Relaxed structures: InSb

A uniaxial stress strained InSb along [11-20]. Positive strain is tensile. The atoms and the rest of the lattice relaxed, so that the only stress is the imposed one.

InSb (P63mc), +1.2% uniaxial strain along [11-20], relaxed in PBE (VASP):
{"group": "Cmc2_1", "cell": {"a": 4.737, "b": 8.07, "c": 7.686}, "sites": [["In", "4a", 0, 0.3335, 0.5125], ["Sb", "4a", 0, 0.3311, 0.1375]]}

InSb (P63mc), +2.4% uniaxial strain along [11-20], relaxed in PBE (VASP):
{"group": "Cmc2_1", "cell": {"a": 4.793, "b": 8.034, "c": 7.671}, "sites": [["In", "4a", 0, 0.3343, 0.5129], ["Sb", "4a", 0, 0.3285, 0.1371]]}

InSb (P63mc), +3.6% uniaxial strain along [11-20], relaxed in PBE (VASP):
{"group": "Cmc2_1", "cell": {"a": 4.85, "b": 7.999, "c": 7.656}, "sites": [["In", "4a", 0, 0.3354, 0.5133], ["Sb", "4a", 0, 0.3256, 0.1367]]}

InSb (P63mc), +3.6% uniaxial strain along [11-20], other dimensions held, relaxed in PBE (VASP):
{"group": "Cmc2_1", "cell": {"a": 4.85, "b": 8.108, "c": 7.699}, "sites": [["In", "4a", 0, 0.3346, 0.5134], ["Sb", "4a", 0, 0.3281, 0.1366]]}
